Relaxed structures: BaSr

Films of BaSr with (10-10) faces were cut to different thicknesses. Each has the bulk's composition, and bare surfaces. The in-plane lattice was held at the bulk's, and all atoms relaxed.

BaSr (P-3m1), relaxed in r2SCAN:
{"group": "P-3m1", "cell": {"a": 4.408, "c": 14.578}, "sites": [["Ba", "2d", "1/3", "2/3", 0.1292], ["Sr", "2d", "1/3", "2/3", 0.6206]]}

BaSr (P-3m1), relaxed in r2SCAN+SOC:
{"group": "P-3m1", "cell": {"a": 4.408, "c": 14.577}, "sites": [["Ba", "2d", "1/3", "2/3", 0.1292], ["Sr", "2d", "1/3", "2/3", 0.6206]]}

The (10-10) surface of BaSr (P-3m1), 3.7 Å film, relaxed in r2SCAN:
4
Lattice="4.4078 0 0 0 14.5774 0 0 0 14.2271" pbc="T T F"
Sr 2.204 5.799 6.07
Ba 0 2.022 6.835
Ba 2.204 12.555 7.392
Sr 0 8.778 8.157

The (10-10) surface of BaSr (P-3m1), 3.7 Å film, relaxed in PBEsol:
4
Lattice="4.2517 0 0 0 14.0315 0 0 0 14.2271" pbc="T T F"
Sr 2.126 5.586 6.051
Ba 0 1.965 6.99
Ba 2.126 12.066 7.237
Sr 0 8.445 8.176

The (10-10) surface of BaSr (P-3m1), 3.7 Å film, relaxed in r2SCAN+SOC:
4
Lattice="4.4076 0 0 0 14.5767 0 0 0 14.2271" pbc="T T F"
Sr 2.204 5.796 6.074
Ba 0 2.019 6.82
Ba 2.204 12.558 7.407
Sr 0 8.781 8.153

The (10-10) surface of BaSr (P-3m1), 7.4 Å film, relaxed in r2SCAN:
8
Lattice="4.4078 0 0 0 14.5774 0 0 0 17.9084" pbc="T T F"
Sr 2.204 5.624 6.449
Ba 2.204 12.614 6.426
Ba 0 1.864 7.705
Sr 0 9.082 7.925
Sr 0 5.495 9.984
Ba 0 12.713 10.204
Ba 2.204 1.964 11.483
Sr 2.204 8.954 11.46

The (10-10) surface of BaSr (P-3m1), 7.4 Å film, relaxed in PBEsol:
8
Lattice="4.2517 0 0 0 14.0315 0 0 0 17.9084" pbc="T T F"
Ba 2.126 12.181 6.422
Sr 2.126 5.36 6.511
Ba 0 1.775 7.803
Sr 0 8.755 7.918
Sr 0 5.277 9.99
Ba 0 12.257 10.105
Sr 2.126 8.672 11.397
Ba 2.126 1.851 11.486

The (10-10) surface of BaSr (P-3m1), 7.4 Å film, relaxed in r2SCAN+SOC:
8
Lattice="4.4076 0 0 0 14.5767 0 0 0 17.9084" pbc="T T F"
Sr 2.204 5.626 6.448
Ba 2.204 12.616 6.432
Ba 0 1.866 7.7
Sr 0 9.084 7.927
Sr 0 5.493 9.981
Ba 0 12.71 10.208
Ba 2.204 1.96 11.476
Sr 2.204 8.951 11.461

The (10-10) surface of BaSr (P-3m1), 11.0 Å film, relaxed in r2SCAN:
12
Lattice="4.4078 0 0 0 14.5774 0 0 0 21.5896" pbc="T T F"
Ba 2.204 12.566 6.264
Sr 2.204 5.604 6.45
Ba 0 1.851 7.575
Sr 0 9.054 7.838
Ba 0 12.721 10.04
Sr 0 5.494 10.072
Ba 2.204 1.856 11.549
Sr 2.204 9.083 11.517
Sr 2.204 5.524 13.751
Ba 2.204 12.727 14.015
Sr 0 8.973 15.14
Ba 0 2.011 15.325

The (10-10) surface of BaSr (P-3m1), 11.0 Å film, relaxed in PBEsol:
12
Lattice="4.2517 0 0 0 14.0315 0 0 0 21.5896" pbc="T T F"
Ba 2.126 12.153 6.509
Sr 2.126 5.356 6.588
Ba 0 1.767 7.679
Sr 0 8.736 7.901
Sr 0 5.273 10.114
Ba 0 12.255 10.152
Ba 2.126 1.776 11.438
Sr 2.126 8.758 11.476
Sr 2.126 5.295 13.689
Ba 2.126 12.264 13.911
Sr 0 8.675 15.002
Ba 0 1.879 15.08

The (10-10) surface of BaSr (P-3m1), 11.0 Å film, relaxed in r2SCAN+SOC:
12
Lattice="4.4076 0 0 0 14.5767 0 0 0 21.5896" pbc="T T F"
Ba 2.204 12.564 6.264
Sr 2.204 5.601 6.453
Ba 0 1.849 7.576
Sr 0 9.052 7.838
Ba 0 12.721 10.04
Sr 0 5.493 10.074
Ba 2.204 1.856 11.55
Sr 2.204 9.083 11.516
Sr 2.204 5.525 13.752
Ba 2.204 12.727 14.014
Sr 0 8.975 15.137
Ba 0 2.012 15.325

The (10-10) surface of BaSr (P-3m1), 14.7 Å film, relaxed in r2SCAN:
16
Lattice="4.4078 0 0 0 14.5774 0 0 0 25.2709" pbc="T T F"
Ba 2.204 12.572 6.094
Sr 2.204 5.602 6.414
Ba 0 1.846 7.476
Sr 0 9.061 7.732
Ba 0 12.722 9.884
Sr 0 5.504 10.036
Ba 2.204 1.874 11.424
Sr 2.204 9.06 11.415
Ba 2.204 12.703 13.847
Sr 2.204 5.518 13.856
Sr 0 9.073 15.235
Ba 0 1.856 15.387
Sr 0 5.517 17.539
Ba 0 12.731 17.795
Sr 2.204 8.976 18.857
Ba 2.204 2.005 19.176

The (10-10) surface of BaSr (P-3m1), 14.7 Å film, relaxed in PBEsol:
16
Lattice="4.2517 0 0 0 14.0315 0 0 0 25.2709" pbc="T T F"
Ba 2.126 12.164 6.418
Sr 2.126 5.352 6.604
Ba 0 1.761 7.689
Sr 0 8.74 7.879
Sr 0 5.284 10.14
Ba 0 12.252 10.087
Ba 2.126 1.779 11.433
Sr 2.126 8.741 11.453
Sr 2.126 5.291 13.818
Ba 2.126 12.252 13.838
Sr 0 8.748 15.131
Ba 0 1.78 15.184
Sr 0 5.291 17.392
Ba 0 12.271 17.582
Sr 2.126 8.679 18.666
Ba 2.126 1.867 18.853

The (10-10) surface of BaSr (P-3m1), 14.7 Å film, relaxed in r2SCAN+SOC:
16
Lattice="4.4076 0 0 0 14.5767 0 0 0 25.2709" pbc="T T F"
Ba 2.204 12.572 6.094
Sr 2.204 5.6 6.419
Ba 0 1.846 7.48
Sr 0 9.06 7.731
Ba 0 12.721 9.883
Sr 0 5.503 10.039
Ba 2.204 1.874 11.427
Sr 2.204 9.059 11.413
Ba 2.204 12.702 13.844
Sr 2.204 5.517 13.857
Sr 0 9.073 15.232
Ba 0 1.855 15.388
Sr 0 5.516 17.54
Ba 0 12.731 17.791
Sr 2.204 8.977 18.852
Ba 2.204 2.004 19.177
